Relaxed structures: PdO2

A uniaxial stress strained PdO2 along [001]. Positive strain is tensile. The atoms and the rest of the lattice relaxed, so that the only stress is the imposed one.

PdO2 (I41/amd), -0.5% uniaxial strain along [001], relaxed in PBE (VASP):
{"group": "I4_1/amd", "origin": 2, "cell": {"a": 3.983, "c": 9.721}, "sites": [["O", "8e", 0, 0.25, 0.0791], ["Pd", "4a", 0, 0.25, 0.875]]}

PdO2 (I41/amd), -1% uniaxial strain along [001], relaxed in PBE (VASP):
{"group": "I4_1/amd", "origin": 2, "cell": {"a": 3.986, "c": 9.672}, "sites": [["O", "8e", 0, 0.25, 0.0797], ["Pd", "4a", 0, 0.25, 0.875]]}

PdO2 (I41/amd), -1.5% uniaxial strain along [001], relaxed in PBE (VASP):
{"group": "I4_1/amd", "origin": 2, "cell": {"a": 3.989, "c": 9.623}, "sites": [["O", "8e", 0, 0.25, 0.0804], ["Pd", "4a", 0, 0.25, 0.875]]}

PdO2 (I41/amd), -1.5% uniaxial strain along [001], other dimensions held, relaxed in PBE (VASP):
{"group": "I4_1/amd", "origin": 2, "cell": {"a": 3.979, "c": 9.623}, "sites": [["O", "8e", 0, 0.25, 0.0805], ["Pd", "4a", 0, 0.25, 0.875]]}
